Relaxed structures: Sc2Ti2O7

A uniaxial stress strained Sc2Ti2O7 along [100]. Positive strain is tensile. Indices refer to the conventional cell of the ordered crystal (C2/m). The atoms and the rest of the lattice relaxed, so that the only stress is the imposed one.

Sc2Ti2O7 (C2/m), -0.75% uniaxial strain along [100], relaxed in PBEsol (VASP):
{"group": "C2/m", "cell": {"a": 6.296, "b": 8.917, "c": 5.175, "beta": 100.3}, "sites": [["O", "2c", 0, 0, 0.5], ["O", "4i", 0.068, 0.5, 0.2685], ["O", "8j", 0.2276, 0.1724, 0.1984], ["Sc", "4g", 0, 0.3134, 0], ["Ti", "4i", 0.2443, 0.5, 0.6073]]}

Sc2Ti2O7 (C2/m), +0.75% uniaxial strain along [100], relaxed in PBEsol (VASP):
{"group": "C2/m", "cell": {"a": 6.391, "b": 8.835, "c": 5.154, "beta": 100.16}, "sites": [["O", "2c", 0, 0, 0.5], ["O", "4i", 0.0673, 0.5, 0.2676], ["O", "8j", 0.2294, 0.1731, 0.1999], ["Sc", "4g", 0, 0.3121, 0], ["Ti", "4i", 0.2451, 0.5, 0.6035]]}

Sc2Ti2O7 (C2/m), +1.5% uniaxial strain along [100], relaxed in PBEsol (VASP):
{"group": "C2/m", "cell": {"a": 6.438, "b": 8.796, "c": 5.144, "beta": 100.12}, "sites": [["O", "2c", 0, 0, 0.5], ["O", "4i", 0.0671, 0.5, 0.2672], ["O", "8j", 0.2302, 0.1734, 0.2006], ["Sc", "4g", 0, 0.3116, 0], ["Ti", "4i", 0.2456, 0.5, 0.6017]]}

Sc2Ti2O7 (C2/m), +1.5% uniaxial strain along [100], other dimensions held, relaxed in PBEsol (VASP):
{"group": "C2/m", "cell": {"a": 6.439, "b": 8.876, "c": 5.167, "beta": 100.37}, "sites": [["O", "2c", 0, 0, 0.5], ["O", "4i", 0.0672, 0.5, 0.2683], ["O", "8j", 0.2289, 0.172, 0.1981], ["Sc", "4g", 0, 0.3125, 0], ["Ti", "4i", 0.2464, 0.5, 0.604]]}
